Relaxed structures: ZnSiPAs

Biaxial strain was applied to ZnSiPAs in the (0001) plane. Positive strain is tensile. The atoms and the rest of the lattice relaxed, so that the only stress is the imposed one.

ZnSiPAs (R3m), -1% biaxial strain in the (0001) plane, relaxed in PBE (GPAW):
{"group": "R3m", "cell": {"a": 3.864, "c": 19.207}, "sites": [["As", "3a", 0, 0, 0.1238], ["P", "3a", 0, 0, 0.624], ["Si", "3a", 0, 0, 0.0038], ["Zn", "3a", 0, 0, 0.4984]]}

ZnSiPAs (R3m), -2% biaxial strain in the (0001) plane, relaxed in PBE (GPAW):
{"group": "R3m", "cell": {"a": 3.825, "c": 19.313}, "sites": [["As", "3a", 0, 0, 0.877], ["P", "3a", 0, 0, 0.3761], ["Si", "3a", 0, 0, 0.9963], ["Zn", "3a", 0, 0, 0.5006]]}

ZnSiPAs (R3m), -3% biaxial strain in the (0001) plane, relaxed in PBE (GPAW):
{"group": "R3m", "cell": {"a": 3.786, "c": 19.423}, "sites": [["As", "3a", 0, 0, 0.1222], ["P", "3a", 0, 0, 0.6238], ["Si", "3a", 0, 0, 0.0037], ["Zn", "3a", 0, 0, 0.5004]]}

ZnSiPAs (R3m), -3% biaxial strain in the (0001) plane, other dimensions held, relaxed in PBE (GPAW):
{"group": "R3m", "cell": {"a": 3.786, "c": 19.107}, "sites": [["As", "3a", 0, 0, 0.1229], ["P", "3a", 0, 0, 0.6238], ["Si", "3a", 0, 0, 0.0033], ["Zn", "3a", 0, 0, 0.4999]]}
